Relaxed structures: Sn4Ge3Si3

In Sn4Ge3Si3, a fraction x of the Si atoms was replaced by Pb. Every composition used one cell of 10 atoms with 3 of these sites, and the atoms and the lattice relaxed.

Sn4Ge3Si3 (R3m), relaxed in r2SCAN (our DFT code):
{"group": "R3m", "cell": {"a": 4.213, "c": 52.012}, "sites": [["Ge", "3a", 0, 0, 0.2558], ["Ge", "3a", 0, 0, 0.8532], ["Ge", "3a", 0, 0, 0.9947], ["Si", "3a", 0, 0, 0.3963], ["Si", "3a", 0, 0, 0.6026], ["Si", "3a", 0, 0, 0.6479], ["Sn", "3a", 0, 0, 0.0459], ["Sn", "3a", 0, 0, 0.2047], ["Sn", "3a", 0, 0, 0.446], ["Sn", "3a", 0, 0, 0.8028]]}

Sn4Ge3Si3 (R3m), relaxed in HSE06 (our DFT code):
{"group": "R3m", "cell": {"a": 4.213, "c": 51.902}, "sites": [["Ge", "3a", 0, 0, 0.2558], ["Ge", "3a", 0, 0, 0.8531], ["Ge", "3a", 0, 0, 0.9948], ["Si", "3a", 0, 0, 0.3964], ["Si", "3a", 0, 0, 0.6026], ["Si", "3a", 0, 0, 0.648], ["Sn", "3a", 0, 0, 0.0461], ["Sn", "3a", 0, 0, 0.2046], ["Sn", "3a", 0, 0, 0.4461], ["Sn", "3a", 0, 0, 0.8026]]}

Sn4Ge3Si3 (R3m), relaxed in rev-vdW-DF2 (CP2K):
{"group": "R3m", "cell": {"a": 4.266, "c": 52.96}, "sites": [["Ge", "3a", 0, 0, 0.0056], ["Ge", "3a", 0, 0, 0.1466], ["Ge", "3a", 0, 0, 0.7437], ["Si", "3a", 0, 0, 0.3524], ["Si", "3a", 0, 0, 0.3969], ["Si", "3a", 0, 0, 0.604], ["Sn", "3a", 0, 0, 0.1972], ["Sn", "3a", 0, 0, 0.5544], ["Sn", "3a", 0, 0, 0.7949], ["Sn", "3a", 0, 0, 0.9544]]}

Sn4Ge3PbSi2 (R3m), relaxed in PBEsol (our DFT code):
{"group": "R3m", "cell": {"a": 4.304, "c": 53.384}, "sites": [["Ge", "3a", 0, 0, 0.1481], ["Ge", "3a", 0, 0, 0.7479], ["Ge", "3a", 0, 0, 0.9999], ["Pb", "3a", 0, 0, 0.352], ["Si", "3a", 0, 0, 0.4022], ["Si", "3a", 0, 0, 0.6012], ["Sn", "3a", 0, 0, 0.1974], ["Sn", "3a", 0, 0, 0.5528], ["Sn", "3a", 0, 0, 0.7979], ["Sn", "3a", 0, 0, 0.9504]]}

Sn4Ge3PbSi2 (R3m), relaxed in HSE06 (our DFT code):
{"group": "R3m", "cell": {"a": 4.322, "c": 53.221}, "sites": [["Ge", "3a", 0, 0, 0], ["Ge", "3a", 0, 0, 0.2519], ["Ge", "3a", 0, 0, 0.8517], ["Pb", "3a", 0, 0, 0.6483], ["Si", "3a", 0, 0, 0.3989], ["Si", "3a", 0, 0, 0.598], ["Sn", "3a", 0, 0, 0.0498], ["Sn", "3a", 0, 0, 0.2017], ["Sn", "3a", 0, 0, 0.4476], ["Sn", "3a", 0, 0, 0.8021]]}

Sn4Ge3PbSi2 (R3m), relaxed in rev-vdW-DF2 (CP2K):
{"group": "R3m", "cell": {"a": 4.391, "c": 54.39}, "sites": [["Ge", "3a", 0, 0, 0.1482], ["Ge", "3a", 0, 0, 0.7481], ["Ge", "3a", 0, 0, 0.9998], ["Pb", "3a", 0, 0, 0.3519], ["Si", "3a", 0, 0, 0.4021], ["Si", "3a", 0, 0, 0.6011], ["Sn", "3a", 0, 0, 0.1977], ["Sn", "3a", 0, 0, 0.5527], ["Sn", "3a", 0, 0, 0.7981], ["Sn", "3a", 0, 0, 0.9502]]}

Sn4Ge3Pb2Si (R3m), unstable to distortion according to a learned potential, relaxed in PBEsol (our DFT code):
{"group": "R3m", "cell": {"a": 4.405, "c": 54.823}, "sites": [["Ge", "3a", 0, 0, 0.0057], ["Ge", "3a", 0, 0, 0.1466], ["Ge", "3a", 0, 0, 0.7496], ["Pb", "3a", 0, 0, 0.3991], ["Pb", "3a", 0, 0, 0.6008], ["Si", "3a", 0, 0, 0.35], ["Sn", "3a", 0, 0, 0.1949], ["Sn", "3a", 0, 0, 0.5483], ["Sn", "3a", 0, 0, 0.7979], ["Sn", "3a", 0, 0, 0.9571]]}

Sn4Ge3Pb2Si (R3m), unstable to distortion according to a learned potential, relaxed in HSE06 (our DFT code):
{"group": "R3m", "cell": {"a": 4.422, "c": 54.761}, "sites": [["Ge", "3a", 0, 0, 0.0049], ["Ge", "3a", 0, 0, 0.147], ["Ge", "3a", 0, 0, 0.7496], ["Pb", "3a", 0, 0, 0.3993], ["Pb", "3a", 0, 0, 0.6009], ["Si", "3a", 0, 0, 0.3502], ["Sn", "3a", 0, 0, 0.1955], ["Sn", "3a", 0, 0, 0.5483], ["Sn", "3a", 0, 0, 0.7981], ["Sn", "3a", 0, 0, 0.9562]]}

Sn4Ge3Pb2Si (R3m), unstable to distortion according to a learned potential, relaxed in rev-vdW-DF2 (CP2K):
{"group": "R3m", "cell": {"a": 4.507, "c": 55.893}, "sites": [["Ge", "3a", 0, 0, 0.2504], ["Ge", "3a", 0, 0, 0.8533], ["Ge", "3a", 0, 0, 0.9943], ["Pb", "3a", 0, 0, 0.399], ["Pb", "3a", 0, 0, 0.601], ["Si", "3a", 0, 0, 0.65], ["Sn", "3a", 0, 0, 0.0429], ["Sn", "3a", 0, 0, 0.2021], ["Sn", "3a", 0, 0, 0.4519], ["Sn", "3a", 0, 0, 0.8049]]}

Sn4Ge3Pb3 (R3m), relaxed in PBEsol (our DFT code):
{"group": "R3m", "cell": {"a": 4.52, "c": 55.874}, "sites": [["Ge", "3a", 0, 0, 0.2472], ["Ge", "3a", 0, 0, 0.8521], ["Ge", "3a", 0, 0, 0.9995], ["Pb", "3a", 0, 0, 0.4012], ["Pb", "3a", 0, 0, 0.5963], ["Pb", "3a", 0, 0, 0.65], ["Sn", "3a", 0, 0, 0.0466], ["Sn", "3a", 0, 0, 0.1996], ["Sn", "3a", 0, 0, 0.4529], ["Sn", "3a", 0, 0, 0.8045]]}

Sn4Ge3Pb3 (R3m), relaxed in HSE06 (our DFT code):
{"group": "R3m", "cell": {"a": 4.538, "c": 55.825}, "sites": [["Ge", "3a", 0, 0, 0.0003], ["Ge", "3a", 0, 0, 0.1481], ["Ge", "3a", 0, 0, 0.7526], ["Pb", "3a", 0, 0, 0.3498], ["Pb", "3a", 0, 0, 0.4036], ["Pb", "3a", 0, 0, 0.5991], ["Sn", "3a", 0, 0, 0.1959], ["Sn", "3a", 0, 0, 0.5472], ["Sn", "3a", 0, 0, 0.8004], ["Sn", "3a", 0, 0, 0.953]]}

Sn4Ge3Pb3 (R3m), relaxed in rev-vdW-DF2 (CP2K):
{"group": "R3m", "cell": {"a": 4.627, "c": 57.093}, "sites": [["Ge", "3a", 0, 0, 0.2472], ["Ge", "3a", 0, 0, 0.852], ["Ge", "3a", 0, 0, 0.9997], ["Pb", "3a", 0, 0, 0.4011], ["Pb", "3a", 0, 0, 0.5963], ["Pb", "3a", 0, 0, 0.6501], ["Sn", "3a", 0, 0, 0.0468], ["Sn", "3a", 0, 0, 0.1996], ["Sn", "3a", 0, 0, 0.453], ["Sn", "3a", 0, 0, 0.8044]]}
